Relaxed structures: SrCuO2

In SrCuO2, one Sr atom in 8 was replaced by Mg, Mo or Ce. All runs used one cell of 32 atoms, in which the atoms and the lattice relaxed.

Mg substituting for Sr in SrCuO2 (P4/mmm), 1 in 8, relaxed in r2SCAN:
{"group": "I-4m2", "cell": {"a": 7.769, "c": 13.573}, "sites": [["Cu", "16j", 0.2472, 0.2518, 0.8698], ["Mg", "2d", 0, 0.5, 0.75], ["O", "8i", 0, 0.2398, 0.3791], ["O", "8i", 0, 0.2457, 0.8759], ["O", "8i", 0, 0.2559, 0.1262], ["O", "8i", 0, 0.2755, 0.6466], ["Sr", "2a", 0, 0, 0], ["Sr", "2b", 0, 0, 0.5], ["Sr", "2c", 0, 0.5, 0.25], ["Sr", "4e", 0, 0, 0.2479], ["Sr", "4f", 0, 0.5, 0.5041]]}

Mg substituting for Sr in SrCuO2 (P4/mmm), 1 in 8, relaxed in PBEsol:
{"group": "I-4m2", "cell": {"a": 7.729, "c": 13.507}, "sites": [["Cu", "16j", 0.2476, 0.2519, 0.8696], ["Mg", "2d", 0, 0.5, 0.75], ["O", "8i", 0, 0.239, 0.3797], ["O", "8i", 0, 0.2445, 0.8771], ["O", "8i", 0, 0.2569, 0.1269], ["O", "8i", 0, 0.2767, 0.6472], ["Sr", "2a", 0, 0, 0], ["Sr", "2b", 0, 0, 0.5], ["Sr", "2c", 0, 0.5, 0.25], ["Sr", "4e", 0, 0, 0.2478], ["Sr", "4f", 0, 0.5, 0.5041]]}

Mg substituting for Sr in SrCuO2 (P4/mmm), 1 in 8, relaxed in r2SCAN+D3(BJ):
{"group": "I-4m2", "cell": {"a": 7.746, "c": 13.458}, "sites": [["Cu", "16j", 0.2474, 0.2518, 0.8699], ["Mg", "2d", 0, 0.5, 0.75], ["O", "8i", 0, 0.2408, 0.379], ["O", "8i", 0, 0.2472, 0.8749], ["O", "8i", 0, 0.2551, 0.1259], ["O", "8i", 0, 0.2741, 0.6457], ["Sr", "2a", 0, 0, 0], ["Sr", "2b", 0, 0, 0.5], ["Sr", "2c", 0, 0.5, 0.25], ["Sr", "4e", 0, 0, 0.2482], ["Sr", "4f", 0, 0.5, 0.504]]}

Mo substituting for Sr in SrCuO2 (P4/mmm), 1 in 8, spin-polarized, relaxed in r2SCAN:
{"group": "I4/mmm", "cell": {"a": 7.829, "c": 13.325}, "sites": [["Cu", "16m", 0.2485, 0.2485, 0.1173], ["Mo", "2a", 0, 0, 0], ["O", "16n", 0, 0.2255, 0.1034], ["O", "16n", 0, 0.2557, 0.3709], ["Sr", "2b", 0, 0, 0.5], ["Sr", "4c", 0, 0.5, 0], ["Sr", "4d", 0, 0.5, 0.25], ["Sr", "4e", 0, 0, 0.2476]]}

Mo substituting for Sr in SrCuO2 (P4/mmm), 1 in 8, spin-polarized, relaxed in PBEsol:
{"group": "I4/mmm", "cell": {"a": 7.788, "c": 13.235}, "sites": [["Cu", "16m", 0.2486, 0.2486, 0.1166], ["Mo", "2a", 0, 0, 0], ["O", "16n", 0, 0.223, 0.1025], ["O", "16n", 0, 0.256, 0.3706], ["Sr", "2b", 0, 0, 0.5], ["Sr", "4c", 0, 0.5, 0], ["Sr", "4d", 0, 0.5, 0.25], ["Sr", "4e", 0, 0, 0.2478]]}

Mo substituting for Sr in SrCuO2 (P4/mmm), 1 in 8, spin-polarized, relaxed in r2SCAN+D3(BJ):
{"group": "I4/mmm", "cell": {"a": 7.805, "c": 13.224}, "sites": [["Cu", "16m", 0.2486, 0.2486, 0.1176], ["Mo", "2a", 0, 0, 0], ["O", "16n", 0, 0.2258, 0.1039], ["O", "16n", 0, 0.2555, 0.3709], ["Sr", "2b", 0, 0, 0.5], ["Sr", "4c", 0, 0.5, 0], ["Sr", "4d", 0, 0.5, 0.25], ["Sr", "4e", 0, 0, 0.2477]]}

Ce substituting for Sr in SrCuO2 (P4/mmm), 1 in 8, relaxed in r2SCAN:
{"group": "I4/mmm", "cell": {"a": 7.875, "c": 13.523}, "sites": [["Ce", "2a", 0, 0, 0], ["Cu", "16m", 0.2498, 0.2498, 0.3792], ["O", "16n", 0, 0.2381, 0.114], ["O", "16n", 0, 0.2531, 0.3724], ["Sr", "2b", 0, 0, 0.5], ["Sr", "4c", 0, 0.5, 0], ["Sr", "4d", 0, 0.5, 0.25], ["Sr", "4e", 0, 0, 0.253]]}

Ce substituting for Sr in SrCuO2 (P4/mmm), 1 in 8, relaxed in PBEsol:
{"group": "I4/mmm", "cell": {"a": 7.829, "c": 13.435}, "sites": [["Ce", "2a", 0, 0, 0], ["Cu", "16m", 0.2497, 0.2497, 0.3798], ["O", "16n", 0, 0.2377, 0.1142], ["O", "16n", 0, 0.2532, 0.3725], ["Sr", "2b", 0, 0, 0.5], ["Sr", "4c", 0, 0.5, 0], ["Sr", "4d", 0, 0.5, 0.25], ["Sr", "4e", 0, 0, 0.253]]}

Ce substituting for Sr in SrCuO2 (P4/mmm), 1 in 8, relaxed in r2SCAN+D3(BJ):
{"group": "I4/mmm", "cell": {"a": 7.85, "c": 13.423}, "sites": [["Ce", "2a", 0, 0, 0], ["Cu", "16m", 0.2497, 0.2497, 0.379], ["O", "16n", 0, 0.2383, 0.1144], ["O", "16n", 0, 0.253, 0.3725], ["Sr", "2b", 0, 0, 0.5], ["Sr", "4c", 0, 0.5, 0], ["Sr", "4d", 0, 0.5, 0.25], ["Sr", "4e", 0, 0, 0.253]]}
